Relaxed structures: W3Pd2

Biaxial strain was applied to W3Pd2 in the (110) plane. Positive strain is tensile. Indices refer to the conventional cell of the ordered crystal (I4/mmm). On the cubic axes of the simpler crystal in which W and Pd aren't told apart, (110) is of the type {100}. The atoms and the rest of the lattice relaxed, so that the only stress is the imposed one.

W3Pd2 (I4/mmm), relaxed in HSE06:
{"group": "I4/mmm", "cell": {"a": 2.693, "c": 20.915}, "sites": [["Pd", "4e", 0, 0, 0.3999], ["W", "2a", 0, 0, 0], ["W", "4e", 0, 0, 0.1969]]}

W3Pd2 (I4/mmm), +1% biaxial strain in the (110) plane, relaxed in r2SCAN:
{"group": "Fmmm", "cell": {"a": 3.752, "b": 3.852, "c": 21.238}, "sites": [["Pd", "8i", 0, 0, 0.4], ["W", "4a", 0, 0, 0], ["W", "8i", 0, 0, 0.197]]}

W3Pd2 (I4/mmm), +1% biaxial strain in the (110) plane, relaxed in PBEsol:
{"group": "Fmmm", "cell": {"a": 3.743, "b": 3.841, "c": 21.051}, "sites": [["Pd", "8i", 0, 0, 0.4001], ["W", "4a", 0, 0, 0], ["W", "8i", 0, 0, 0.1969]]}

W3Pd2 (I4/mmm), +1% biaxial strain in the (110) plane, relaxed in HSE06:
{"group": "Fmmm", "cell": {"a": 3.749, "b": 3.845, "c": 21.131}, "sites": [["Pd", "8i", 0, 0, 0.1002], ["W", "4b", 0, 0, 0.5], ["W", "8i", 0, 0, 0.303]]}

W3Pd2 (I4/mmm), +2% biaxial strain in the (110) plane, relaxed in r2SCAN:
{"group": "Fmmm", "cell": {"a": 3.687, "b": 3.89, "c": 21.448}, "sites": [["Pd", "8i", 0, 0, 0.4001], ["W", "4a", 0, 0, 0], ["W", "8i", 0, 0, 0.1972]]}

W3Pd2 (I4/mmm), +2% biaxial strain in the (110) plane, relaxed in PBEsol:
{"group": "Fmmm", "cell": {"a": 3.68, "b": 3.879, "c": 21.259}, "sites": [["Pd", "8i", 0, 0, 0.4002], ["W", "4a", 0, 0, 0], ["W", "8i", 0, 0, 0.1971]]}

W3Pd2 (I4/mmm), +2% biaxial strain in the (110) plane, relaxed in HSE06:
{"group": "Fmmm", "cell": {"a": 3.687, "b": 3.883, "c": 21.341}, "sites": [["Pd", "8i", 0, 0, 0.3997], ["W", "4a", 0, 0, 0], ["W", "8i", 0, 0, 0.1973]]}

W3Pd2 (I4/mmm), +3% biaxial strain in the (110) plane, relaxed in r2SCAN:
{"group": "Fmmm", "cell": {"a": 3.621, "b": 3.928, "c": 21.659}, "sites": [["Pd", "8i", 0, 0, 0.4002], ["W", "4a", 0, 0, 0], ["W", "8i", 0, 0, 0.1974]]}

W3Pd2 (I4/mmm), +3% biaxial strain in the (110) plane, relaxed in PBEsol:
{"group": "Fmmm", "cell": {"a": 3.615, "b": 3.917, "c": 21.468}, "sites": [["Pd", "8i", 0, 0, 0.4003], ["W", "4a", 0, 0, 0], ["W", "8i", 0, 0, 0.1973]]}

W3Pd2 (I4/mmm), +3% biaxial strain in the (110) plane, relaxed in HSE06:
{"group": "Fmmm", "cell": {"a": 3.618, "b": 3.921, "c": 21.55}, "sites": [["Pd", "8i", 0, 0, 0.3999], ["W", "4a", 0, 0, 0], ["W", "8i", 0, 0, 0.1974]]}

W3Pd2 (I4/mmm), +3% biaxial strain in the (110) plane, other dimensions held, relaxed in r2SCAN:
{"group": "Fmmm", "cell": {"a": 3.814, "b": 3.928, "c": 21.659}, "sites": [["Pd", "8i", 0, 0, 0.3994], ["W", "4a", 0, 0, 0], ["W", "8i", 0, 0, 0.1973]]}

W3Pd2 (I4/mmm), +3% biaxial strain in the (110) plane, other dimensions held, relaxed in PBEsol:
{"group": "Fmmm", "cell": {"a": 3.803, "b": 3.917, "c": 21.468}, "sites": [["Pd", "8i", 0, 0, 0.1004], ["W", "4b", 0, 0, 0.5], ["W", "8i", 0, 0, 0.3029]]}

W3Pd2 (I4/mmm), +3% biaxial strain in the (110) plane, other dimensions held, relaxed in HSE06:
{"group": "Fmmm", "cell": {"a": 3.807, "b": 3.921, "c": 21.55}, "sites": [["Pd", "8i", 0, 0, 0.1009], ["W", "4b", 0, 0, 0.5], ["W", "8i", 0, 0, 0.3027]]}
